Crystal record: Ga2Al2PSb3 (Pm)

The starting structure is that of GaSb (P6_3mc), with 1/4 of the Sb replaced by P and 1/2 of the Ga replaced by Al in one ordered arrangement.

How was it computed?
We optimised the atoms and lattice with plane-wave PBEsol in VASP, keeping the symmetry. For comparison we relaxed it with the machine-learned potential MACE-MPA-0+D3(BJ).

Computing times, on virtual CPUs of a shared server
Method | k-points | One run
PBEsol (VASP) | 4×7×4 | 96 s on 1 CPU
r2SCAN (VASP) | 4×7×4 | 3.5 min on 1 CPU
MACE-MPA-0+D3(BJ) | n/a | under 1 s on 1 CPU
One run is the wall time to compute the 8-atom cell from scratch, at fixed geometry with those k-points, plus any analysis of its bands, orbitals and charges, which differs between methods.

The formation energy's elemental references include orthorhombic P. The hardness isn't simulated, but is estimated as 0.151 times the shear modulus, by Teter's empirical rule. In tests on known covalent crystals, that was typically within 20% of the measured hardness, and at times 50% off. It leaves out the hardening of real samples by alloying, dopants and other defects.

What does the calculation predict?
Property | Method and value
Formation energy (eV/atom) | PBEsol gives −0.138, MACE-MPA-0+D3(BJ) gives −0.156
Volume per atom (Å³) | PBEsol gives 26.62, MACE-MPA-0+D3(BJ) gives 26.51
Bulk modulus (GPa) | PBEsol gives 57, MACE-MPA-0+D3(BJ) gives 63
Vickers hardness estimate (GPa) | PBEsol gives 4.7, MACE-MPA-0+D3(BJ) gives 4.4

It has no band gap in PBEsol.

What is known of its stability?
At 0 K, PBEsol finds no imaginary vibration at the zone centre.

Where are the atoms?
data_Ga2Al2PSb3
_symmetry_space_group_name_H-M 'Pm'
_symmetry_Int_Tables_number 6
_cell_length_a 6.932
_cell_length_b 4.211
_cell_length_c 7.297
_cell_angle_alpha 90
_cell_angle_beta 90.07
_cell_angle_gamma 90
loop_
_atom_site_label
_atom_site_fract_x
_atom_site_fract_y
_atom_site_fract_z
Al1 0.9651 0.5 0.334
Al2 0.0112 0 0.8361
P1 0.62 0.5 0.3308
Ga1 0.5086 0 0.1863
Ga2 0.5117 0.5 0.6428
Sb1 0.1243 0 0.1782
Sb2 0.1316 0.5 0.6579
Sb3 0.6279 0 0.8338